Relaxed structures: Nb3Te

In Nb3Te, one Te atom in 8 was replaced by B or N. All runs used one cell of 32 atoms, in which the atoms and the lattice relaxed.

Nb3Te (Pm-3n), relaxed in HSE12s:
{"group": "Pm-3n", "cell": {"a": 5.231}, "sites": [["Nb", "6c", 0, 0.5, 0.25], ["Te", "2a", 0, 0, 0]]}

B substituting for Te in Nb3Te (Pm-3n), 1 in 8, relaxed in r2SCAN:
{"group": "Im-3", "cell": {"a": 10.466}, "sites": [["B", "2a", 0, 0, 0], ["Nb", "24g", 0, 0.241, 0.1225], ["Nb", "24g", 0, 0.2505, 0.3742], ["Te", "6b", 0, 0, 0.5], ["Te", "8c", 0.25, 0.25, 0.25]]}

B substituting for Te in Nb3Te (Pm-3n), 1 in 8, relaxed in PBEsol:
{"group": "Im-3", "cell": {"a": 10.378}, "sites": [["B", "2a", 0, 0, 0], ["Nb", "24g", 0, 0.2411, 0.1225], ["Nb", "24g", 0, 0.25, 0.3742], ["Te", "6b", 0, 0, 0.5], ["Te", "8c", 0.25, 0.25, 0.25]]}

B substituting for Te in Nb3Te (Pm-3n), 1 in 8, relaxed in r2SCAN+SOC:
{"group": "Im-3", "cell": {"a": 10.466}, "sites": [["B", "2a", 0, 0, 0], ["Nb", "24g", 0, 0.2411, 0.1224], ["Nb", "24g", 0, 0.2501, 0.3743], ["Te", "6b", 0, 0, 0.5], ["Te", "8c", 0.25, 0.25, 0.25]]}

B substituting for Te in Nb3Te (Pm-3n), 1 in 8, relaxed in HSE06:
{"group": "Im-3", "cell": {"a": 10.404}, "sites": [["B", "2a", 0, 0, 0], ["Nb", "24g", 0, 0.2414, 0.1227], ["Nb", "24g", 0, 0.2504, 0.3742], ["Te", "6b", 0, 0, 0.5], ["Te", "8c", 0.25, 0.25, 0.25]]}

B substituting for Te in Nb3Te (Pm-3n), 1 in 8, relaxed in HSE12s:
{"group": "Im-3", "cell": {"a": 10.394}, "sites": [["B", "2a", 0, 0, 0], ["Nb", "24g", 0, 0.2415, 0.1227], ["Nb", "24g", 0, 0.2504, 0.3742], ["Te", "6b", 0, 0, 0.5], ["Te", "8c", 0.25, 0.25, 0.25]]}

N substituting for Te in Nb3Te (Pm-3n), 1 in 8, relaxed in r2SCAN:
32
Lattice="5.2293 -5.2083 5.2171 -5.3327 -5.3117 -5.2171 5.2293 -5.2083 -5.2171" pbc="T T T"
Te 2.515 -13.122 -7.809
Nb 1.267 -10.467 -7.803
Te -2.715 -7.914 -7.821
Nb -0.09 -7.879 -6.538
Nb 2.529 -11.829 -5.206
Nb 2.551 -9.217 -5.206
Nb -2.68 -6.552 -5.206
Nb 2.407 -6.606 -5.206
N 4.253 -5.865 -5.206
Nb 5.208 -13.084 -3.924
Nb -0.09 -7.879 -3.875
Nb 5.196 -7.672 -3.94
Nb 4.026 -5.222 -2.865
Te 7.793 -13.063 -2.604
Nb 1.267 -10.467 -2.61
Nb 3.874 -10.466 -2.6
Nb 6.549 -10.428 -2.588
Te 2.564 -7.855 -2.592
Nb -1.355 -5.257 -2.596
Nb 1.319 -5.22 -2.608
Nb -0.021 -7.876 -1.271
Nb 5.232 -7.794 -1.303
Nb -0.034 -2.463 -1.256
Te 5.144 -10.404 0.011
Nb 2.527 -9.157 0.011
Nb 7.963 -9.15 0.011
Nb 2.617 -6.518 0.011
Te -0.029 -5.227 0.011
Te 5.179 -5.17 0.011
Nb 2.586 -3.87 0.011
Nb 5.232 -7.794 1.325
Nb 4.026 -5.222 2.886

N substituting for Te in Nb3Te (Pm-3n), 1 in 8, relaxed in PBEsol:
32
Lattice="5.1857 -5.1659 5.1711 -5.2844 -5.2646 -5.1711 5.1857 -5.1659 -5.1711" pbc="T T T"
Te -2.69 -7.846 -7.752
Te 2.495 -13.012 -7.74
Nb 1.258 -10.384 -7.738
Nb -0.084 -7.815 -6.48
Nb 2.513 -11.725 -5.16
Nb 2.534 -9.141 -5.16
Nb 2.393 -6.558 -5.161
Nb -2.655 -6.495 -5.16
N 4.236 -5.775 -5.161
Nb 5.164 -12.976 -3.891
Nb 5.143 -7.607 -3.905
Nb -0.084 -7.815 -3.84
Nb 3.993 -5.176 -2.846
Te 7.729 -12.957 -2.583
Nb 1.258 -10.384 -2.583
Nb 3.843 -10.378 -2.575
Nb 6.492 -10.342 -2.567
Te 2.543 -7.791 -2.567
Nb -1.342 -5.212 -2.575
Nb 1.306 -5.176 -2.583
Nb -0.021 -7.81 -1.259
Nb 5.188 -7.73 -1.293
Nb -0.043 -2.441 -1.245
Te 5.11 -10.322 0.011
Nb 2.513 -9.084 0.011
Nb 7.9 -9.078 0.011
Nb 2.594 -6.465 0.011
Te -0.026 -5.181 0.011
Te 5.139 -5.133 0.011
Nb 2.568 -3.84 0.011
Nb 5.188 -7.73 1.314
Nb 3.993 -5.176 2.867

N substituting for Te in Nb3Te (Pm-3n), 1 in 8, relaxed in r2SCAN+SOC:
32
Lattice="5.2294 -5.2085 5.2191 -5.333 -5.3121 -5.2191 5.2294 -5.2085 -5.2191" pbc="T T T"
Te 2.514 -13.122 -7.812
Nb 1.266 -10.468 -7.805
Te -2.715 -7.914 -7.824
Nb -0.091 -7.879 -6.54
Nb 2.53 -11.83 -5.208
Nb 2.551 -9.216 -5.208
Nb -2.679 -6.552 -5.208
Nb 2.409 -6.604 -5.208
N 4.258 -5.877 -5.208
Nb 5.207 -13.085 -3.926
Nb -0.091 -7.879 -3.877
Nb 5.197 -7.67 -3.941
Nb 4.025 -5.221 -2.864
Te 7.793 -13.064 -2.605
Nb 1.266 -10.468 -2.612
Nb 3.874 -10.465 -2.6
Nb 6.548 -10.429 -2.589
Te 2.564 -7.856 -2.593
Nb -1.356 -5.257 -2.598
Nb 1.319 -5.22 -2.609
Nb -0.022 -7.877 -1.272
Nb 5.232 -7.793 -1.303
Nb -0.033 -2.462 -1.256
Te 5.145 -10.404 0.011
Nb 2.528 -9.158 0.011
Nb 7.963 -9.15 0.011
Nb 2.616 -6.518 0.011
Te -0.03 -5.227 0.011
Te 5.178 -5.17 0.011
Nb 2.585 -3.87 0.011
Nb 5.232 -7.793 1.325
Nb 4.025 -5.221 2.885

N substituting for Te in Nb3Te (Pm-3n), 1 in 8, relaxed in HSE06:
32
Lattice="5.1983 -5.1748 5.1883 -5.3041 -5.2807 -5.1883 5.1983 -5.1748 -5.1883" pbc="T T T"
Te 2.497 -13.039 -7.766
Nb 1.257 -10.402 -7.756
Te -2.702 -7.864 -7.777
Nb -0.092 -7.83 -6.501
Nb 2.511 -11.76 -5.178
Nb 2.538 -9.16 -5.178
Nb 2.398 -6.561 -5.178
Nb -2.66 -6.514 -5.178
N 4.232 -5.843 -5.178
Nb 5.177 -13 -3.902
Nb -0.092 -7.83 -3.854
Nb 5.163 -7.621 -3.917
Nb 3.995 -5.19 -2.838
Te 7.744 -12.982 -2.589
Nb 1.257 -10.402 -2.6
Nb 3.847 -10.401 -2.585
Nb 6.507 -10.36 -2.574
Te 2.545 -7.807 -2.578
Nb -1.352 -5.226 -2.581
Nb 1.308 -5.185 -2.593
Nb -0.021 -7.825 -1.265
Nb 5.2 -7.744 -1.295
Nb -0.036 -2.446 -1.25
Te 5.112 -10.338 0.011
Nb 2.513 -9.098 0.011
Nb 7.917 -9.094 0.011
Nb 2.601 -6.479 0.011
Te -0.03 -5.195 0.011
Te 5.148 -5.136 0.011
Nb 2.57 -3.844 0.011
Nb 5.2 -7.744 1.316
Nb 3.995 -5.19 2.859

N substituting for Te in Nb3Te (Pm-3n), 1 in 8, relaxed in HSE12s:
32
Lattice="5.1927 -5.1693 5.1841 -5.3003 -5.2768 -5.1841 5.1927 -5.1693 -5.1841" pbc="T T T"
Te 2.493 -13.027 -7.76
Te -2.7 -7.858 -7.771
Nb 1.256 -10.391 -7.745
Nb -0.095 -7.823 -6.495
Nb 2.508 -11.751 -5.173
Nb 2.533 -9.15 -5.173
Nb 2.395 -6.551 -5.173
Nb -2.661 -6.508 -5.173
N 4.225 -5.85 -5.173
Nb 5.171 -12.984 -3.897
Nb -0.095 -7.823 -3.851
Nb 5.159 -7.612 -3.914
Nb 3.989 -5.187 -2.833
Te 7.735 -12.969 -2.586
Nb 1.256 -10.391 -2.602
Nb 3.843 -10.39 -2.583
Nb 6.5 -10.35 -2.572
Te 2.542 -7.799 -2.577
Nb -1.35 -5.221 -2.579
Nb 1.308 -5.18 -2.59
Nb -0.022 -7.814 -1.265
Nb 5.194 -7.737 -1.294
Nb -0.034 -2.443 -1.249
Te 5.104 -10.329 0.011
Nb 2.506 -9.086 0.011
Nb 7.907 -9.086 0.011
Nb 2.598 -6.472 0.011
Te -0.032 -5.189 0.011
Te 5.144 -5.131 0.011
Nb 2.569 -3.838 0.011
Nb 5.194 -7.737 1.315
Nb 3.989 -5.187 2.855
